Relaxed structures: AgAl8

Films of AgAl8 were cut with (001), (100), (110) or (101) faces. Each has the bulk's composition, and bare surfaces. Indices refer to the conventional cell of the ordered crystal (I4/mmm). On the cubic axes of the simpler crystal in which Al and Ag aren't told apart, (001) is of the type {100}, (100) is of the type {110}, (110) is of the type {100} and (101) is of the type {311}. The in-plane lattice was held at the bulk's, and all atoms relaxed.

AgAl8 (I4/mmm), relaxed in PBEsol (our DFT code):
{"group": "I4/mmm", "cell": {"a": 8.541, "c": 4.009}, "sites": [["Ag", "2a", 0, 0, 0], ["Al", "8h", 0.1663, 0.1663, 0.5], ["Al", "8i", 0, 0.3333, 0]]}

AgAl8 (I4/mmm), relaxed in r2SCAN+SOC (our DFT code):
{"group": "I4/mmm", "cell": {"a": 8.523, "c": 3.995}, "sites": [["Ag", "2a", 0, 0, 0], ["Al", "8h", 0.167, 0.167, 0.5], ["Al", "8i", 0, 0.334, 0]]}

AgAl8 (I4/mmm), relaxed in LDA (CP2K):
{"group": "I4/mmm", "cell": {"a": 8.45, "c": 3.965}, "sites": [["Ag", "2a", 0, 0, 0], ["Al", "8h", 0.1666, 0.1666, 0.5], ["Al", "8i", 0, 0.3335, 0]]}

The (001) surface of AgAl8 (I4/mmm), 8.0 Å film, relaxed in r2SCAN (our DFT code):
36
Lattice="8.5253 0 0 0 8.5253 0 0 0 19.0128" pbc="T T F"
Al 1.394 1.394 6.422
Al 4.263 1.39 6.433
Al 7.131 1.394 6.422
Al 1.39 4.263 6.433
Al 7.136 4.263 6.433
Al 1.394 7.131 6.422
Al 4.263 7.136 6.433
Al 7.131 7.131 6.422
Ag 4.263 4.263 6.537
Al 2.819 2.819 8.426
Al 5.706 2.819 8.426
Al 2.819 5.706 8.426
Al 5.706 5.706 8.426
Al 2.847 0 8.476
Al 5.678 0 8.476
Al 0 2.847 8.476
Al 0 5.678 8.476
Ag 0 0 8.657
Ag 4.263 4.263 10.355
Al 4.263 1.415 10.537
Al 1.415 4.263 10.537
Al 7.11 4.263 10.537
Al 4.263 7.11 10.537
Al 1.444 1.444 10.587
Al 7.082 1.444 10.587
Al 1.444 7.082 10.587
Al 7.082 7.082 10.587
Ag 0 0 12.476
Al 2.873 0 12.58
Al 5.652 0 12.58
Al 0 2.873 12.58
Al 2.868 2.868 12.591
Al 5.657 2.868 12.591
Al 0 5.652 12.58
Al 2.868 5.657 12.591
Al 5.657 5.657 12.591

The (001) surface of AgAl8 (I4/mmm), 8.0 Å film, relaxed in PBEsol (our DFT code):
36
Lattice="8.5406 0 0 0 8.5406 0 0 0 19.0128" pbc="T T F"
Al 1.398 1.398 6.395
Al 4.27 1.417 6.392
Al 7.143 1.398 6.395
Al 1.417 4.27 6.392
Al 7.124 4.27 6.392
Al 1.398 7.143 6.395
Al 4.27 7.124 6.392
Al 7.143 7.143 6.395
Ag 4.27 4.27 6.561
Al 2.83 2.83 8.43
Al 5.711 2.83 8.43
Al 2.83 5.711 8.43
Al 5.711 5.711 8.43
Al 2.848 0 8.462
Al 5.693 0 8.462
Al 0 2.848 8.462
Al 0 5.693 8.462
Ag 0 0 8.635
Ag 4.27 4.27 10.378
Al 1.441 1.441 10.583
Al 4.27 1.423 10.551
Al 7.1 1.441 10.583
Al 1.423 4.27 10.551
Al 7.118 4.27 10.551
Al 1.441 7.1 10.583
Al 4.27 7.118 10.551
Al 7.1 7.1 10.583
Ag 0 0 12.452
Al 2.853 0 12.62
Al 5.687 0 12.62
Al 0 2.853 12.62
Al 2.872 2.872 12.617
Al 5.668 2.872 12.617
Al 0 5.687 12.62
Al 2.872 5.668 12.617
Al 5.668 5.668 12.617

The (001) surface of AgAl8 (I4/mmm), 8.0 Å film, relaxed in r2SCAN+SOC (our DFT code):
36
Lattice="8.5233 0 0 0 8.5233 0 0 0 19.0128" pbc="T T F"
Al 1.394 1.394 6.422
Al 4.262 1.391 6.433
Al 7.129 1.394 6.422
Al 1.391 4.262 6.433
Al 7.132 4.262 6.433
Al 1.394 7.129 6.422
Al 4.262 7.132 6.433
Al 7.129 7.129 6.422
Ag 4.262 4.262 6.541
Al 2.818 2.818 8.426
Al 5.705 2.818 8.426
Al 2.818 5.705 8.426
Al 5.705 5.705 8.426
Al 2.846 0 8.475
Al 5.677 0 8.475
Al 0 2.846 8.475
Al 0 5.677 8.475
Ag 0 0 8.657
Ag 4.262 4.262 10.356
Al 4.262 1.416 10.537
Al 1.416 4.262 10.537
Al 7.107 4.262 10.537
Al 4.262 7.107 10.537
Al 1.443 1.443 10.586
Al 7.08 1.443 10.586
Al 1.443 7.08 10.586
Al 7.08 7.08 10.586
Ag 0 0 12.472
Al 2.87 0 12.58
Al 5.653 0 12.58
Al 0 2.87 12.58
Al 2.868 2.868 12.591
Al 5.656 2.868 12.591
Al 0 5.653 12.58
Al 2.868 5.656 12.591
Al 5.656 5.656 12.591

The (100) surface of AgAl8 (I4/mmm), 12.8 Å film, relaxed in r2SCAN (our DFT code):
27
Lattice="3.9942 0 0 0 8.5253 0 0 0 24.3893" pbc="T T F"
Al 0 0 6.6
Al 0 2.814 6.554
Al 0 5.711 6.554
Ag 1.997 4.263 7.787
Al 1.997 1.432 7.952
Al 1.997 7.093 7.952
Al 0 0 9.371
Al 0 2.859 9.358
Al 0 5.666 9.358
Al 1.997 1.436 10.76
Al 1.997 4.263 10.759
Al 1.997 7.089 10.76
Ag 0 0 12.195
Al 0 2.843 12.195
Al 0 5.682 12.195
Al 1.997 1.436 13.629
Al 1.997 4.263 13.63
Al 1.997 7.089 13.629
Al 0 0 15.018
Al 0 2.859 15.031
Al 0 5.666 15.031
Al 1.997 1.432 16.437
Al 1.997 7.093 16.437
Ag 1.997 4.263 16.602
Al 0 0 17.789
Al 0 2.814 17.835
Al 0 5.711 17.835

The (100) surface of AgAl8 (I4/mmm), 12.8 Å film, relaxed in PBEsol (our DFT code):
27
Lattice="4.0093 0 0 0 8.5406 0 0 0 24.3893" pbc="T T F"
Al 0 2.839 6.542
Al 0 5.702 6.542
Al 0 0 6.602
Ag 2.005 4.27 7.803
Al 2.005 1.446 7.942
Al 2.005 7.094 7.942
Al 0 2.87 9.347
Al 0 5.671 9.347
Al 0 0 9.378
Al 2.005 1.435 10.764
Al 2.005 4.27 10.754
Al 2.005 7.106 10.764
Ag 0 0 12.195
Al 0 2.838 12.195
Al 0 5.703 12.195
Al 2.005 1.435 13.625
Al 2.005 4.27 13.635
Al 2.005 7.106 13.625
Al 0 0 15.011
Al 0 2.87 15.042
Al 0 5.671 15.042
Al 2.005 1.446 16.447
Al 2.005 7.094 16.447
Ag 2.005 4.27 16.587
Al 0 0 17.788
Al 0 2.839 17.847
Al 0 5.702 17.847

The (100) surface of AgAl8 (I4/mmm), 12.8 Å film, relaxed in r2SCAN+SOC (our DFT code):
27
Lattice="3.9951 0 0 0 8.5233 0 0 0 24.3893" pbc="T T F"
Al 0 0 6.603
Al 0 2.814 6.556
Al 0 5.709 6.556
Ag 1.998 4.262 7.786
Al 1.998 1.432 7.955
Al 1.998 7.091 7.955
Al 0 0 9.373
Al 0 2.86 9.359
Al 0 5.663 9.359
Al 1.998 1.436 10.76
Al 1.998 4.262 10.76
Al 1.998 7.088 10.76
Ag 0 0 12.195
Al 0 2.842 12.195
Al 0 5.681 12.195
Al 1.998 1.436 13.63
Al 1.998 4.262 13.63
Al 1.998 7.088 13.63
Al 0 0 15.017
Al 0 2.86 15.03
Al 0 5.663 15.03
Al 1.998 1.432 16.435
Al 1.998 7.091 16.435
Ag 1.998 4.262 16.603
Al 0 0 17.786
Al 0 2.814 17.833
Al 0 5.709 17.833

The (110) surface of AgAl8 (I4/mmm), 12.1 Å film, relaxed in r2SCAN (our DFT code):
18
Lattice="3.9942 0 0 -1.9971 6.0283 0 0 0 23.0647" pbc="T T F"
Al 0 0 6.435
Al 1.997 2.007 6.473
Al 0 4.021 6.473
Al 0 2.006 8.506
Al 1.997 4.022 8.506
Ag 1.997 0 8.552
Al 0 0 10.542
Al 1.997 2.026 10.531
Al 0 4.002 10.531
Al 1.997 0 12.523
Al 0 2.026 12.533
Al 1.997 4.002 12.533
Ag 0 0 14.513
Al 1.997 2.006 14.558
Al 0 4.022 14.558
Al 1.997 0 16.629
Al 0 2.007 16.592
Al 1.997 4.021 16.592

The (110) surface of AgAl8 (I4/mmm), 12.1 Å film, relaxed in PBEsol (our DFT code):
18
Lattice="4.0093 0 0 -2.0046 6.0391 0 0 0 23.0647" pbc="T T F"
Al 0 0 6.429
Al 2.005 2.004 6.457
Al 0 4.035 6.457
Ag 2.005 0 8.55
Al 0 2 8.499
Al 2.005 4.039 8.499
Al 0 0 10.53
Al 2.005 2.027 10.523
Al 0 4.012 10.523
Al 2.005 0 12.534
Al 0 2.027 12.542
Al 2.005 4.012 12.542
Ag 0 0 14.515
Al 2.005 2 14.566
Al 0 4.039 14.566
Al 2.005 0 16.636
Al 0 2.004 16.608
Al 2.005 4.035 16.608

The (110) surface of AgAl8 (I4/mmm), 12.1 Å film, relaxed in r2SCAN+SOC (our DFT code):
18
Lattice="3.9951 0 0 -1.9976 6.0269 0 0 0 23.0647" pbc="T T F"
Al 0 0 6.433
Al 1.998 2.006 6.471
Al 0 4.021 6.471
Al 0 2.005 8.503
Al 1.998 4.022 8.503
Ag 1.998 0 8.551
Al 0 0 10.54
Al 1.998 2.025 10.53
Al 0 4.002 10.53
Al 1.998 0 12.525
Al 0 2.025 12.535
Al 1.998 4.002 12.535
Ag 0 0 14.514
Al 1.998 2.005 14.561
Al 0 4.022 14.561
Al 1.998 0 16.632
Al 0 2.006 16.594
Al 1.998 4.021 16.594

The (101) surface of AgAl8 (I4/mmm), 10.9 Å film, relaxed in r2SCAN (our DFT code):
27
Lattice="6.3505 0.001 0 -0.629 6.3193 0 0 0 22.6794" pbc="T T F"
Al 0.491 1.486 6.584
Al 2.401 3.577 6.582
Al 4.292 5.684 6.584
Ag 0.499 5.298 7.619
Al 3.056 1.066 7.67
Al 4.964 3.174 7.67
Al 5.63 0.653 8.968
Al 1.181 2.786 8.954
Al 3.066 4.869 8.954
Al 1.848 0.261 10.123
Al 3.753 2.352 10.098
Al 5.646 4.455 10.123
Al -0.013 1.935 11.34
Ag 1.891 4.038 11.34
Al 3.795 6.141 11.34
Al 2.562 1.497 12.557
Al 4.486 3.622 12.557
Al 0.028 5.724 12.582
Al 5.131 1.105 13.712
Al 0.715 3.208 13.726
Al 2.6 5.29 13.726
Al 1.355 0.691 15.01
Al 5.168 4.904 15.01
Ag 3.283 2.778 15.06
Al 3.919 0.271 16.095
Al 5.84 2.393 16.095
Al 1.381 4.5 16.097

The (101) surface of AgAl8 (I4/mmm), 10.9 Å film, relaxed in PBEsol (our DFT code):
27
Lattice="6.3631 -0.0001 0 -0.6314 6.3317 0 0 0 22.6794" pbc="T T F"
Al 0.49 1.479 6.593
Al 2.367 3.618 6.572
Al 4.309 5.697 6.593
Al 3.055 1.065 7.644
Al 4.975 3.186 7.644
Ag 0.488 5.318 7.648
Al 5.634 0.66 8.979
Al 1.182 2.801 8.955
Al 3.062 4.878 8.955
Al 1.852 0.255 10.121
Al 3.75 2.366 10.094
Al 5.662 4.463 10.121
Al -0.008 1.945 11.34
Ag 1.894 4.046 11.34
Al 3.795 6.146 11.34
Al 2.566 1.505 12.559
Al 4.489 3.628 12.559
Al 0.038 5.726 12.586
Al 5.148 1.1 13.701
Al 0.725 3.214 13.725
Al 2.606 5.291 13.725
Al 1.364 0.695 15.035
Ag 3.3 2.773 15.032
Al 5.176 4.905 15.035
Al 3.929 0.281 16.086
Al 5.842 2.395 16.086
Al 1.421 4.474 16.108

The (101) surface of AgAl8 (I4/mmm), 10.9 Å film, relaxed in r2SCAN+SOC (our DFT code):
27
Lattice="6.3493 0.0007 0 -0.6292 6.318 0 0 0 22.6794" pbc="T T F"
Al 0.494 1.482 6.581
Al 2.402 3.574 6.582
Al 4.295 5.681 6.581
Ag 0.5 5.296 7.621
Al 3.057 1.063 7.669
Al 4.966 3.172 7.669
Al 5.63 0.652 8.966
Al 1.181 2.784 8.953
Al 3.067 4.867 8.953
Al 1.849 0.26 10.123
Al 3.753 2.351 10.098
Al 5.645 4.453 10.123
Al -0.013 1.935 11.34
Ag 1.89 4.037 11.34
Al 3.794 6.14 11.34
Al 2.561 1.497 12.557
Al 4.484 3.622 12.557
Al 0.027 5.724 12.582
Al 5.129 1.106 13.713
Al 0.713 3.208 13.726
Al 2.599 5.291 13.726
Al 1.353 0.694 15.01
Al 5.164 4.904 15.01
Ag 3.28 2.779 15.058
Al 3.916 0.275 16.099
Al 5.835 2.395 16.099
Al 1.378 4.501 16.098

The (101) surface of AgAl8 (I4/mmm), 10.9 Å film, relaxed in LDA (CP2K):
27
Lattice="6.2946 -0.0001 0 -0.6246 6.2636 0 0 0 22.6794" pbc="T T F"
Al 2.323 3.595 6.63
Al 0.468 1.483 6.652
Al 4.241 5.651 6.652
Al 3.003 1.072 7.689
Al 4.902 3.169 7.689
Ag 0.462 5.28 7.706
Al 5.56 0.665 9.012
Al 1.156 2.78 8.982
Al 3.018 4.837 8.982
Al 1.826 0.262 10.137
Al 3.701 2.348 10.105
Al 5.59 4.421 10.137
Al -0.007 1.925 11.34
Ag 1.873 4.002 11.34
Al 3.754 6.08 11.34
Al 2.546 1.479 12.543
Al 4.451 3.584 12.543
Al 0.046 5.657 12.575
Al 5.106 1.076 13.668
Al 0.728 3.168 13.697
Al 2.59 5.224 13.697
Al 1.368 0.67 14.99
Ag 3.285 2.725 14.973
Al 5.14 4.836 14.99
Al 3.904 0.258 16.027
Al 5.8 2.354 16.027
Al 1.424 4.409 16.05
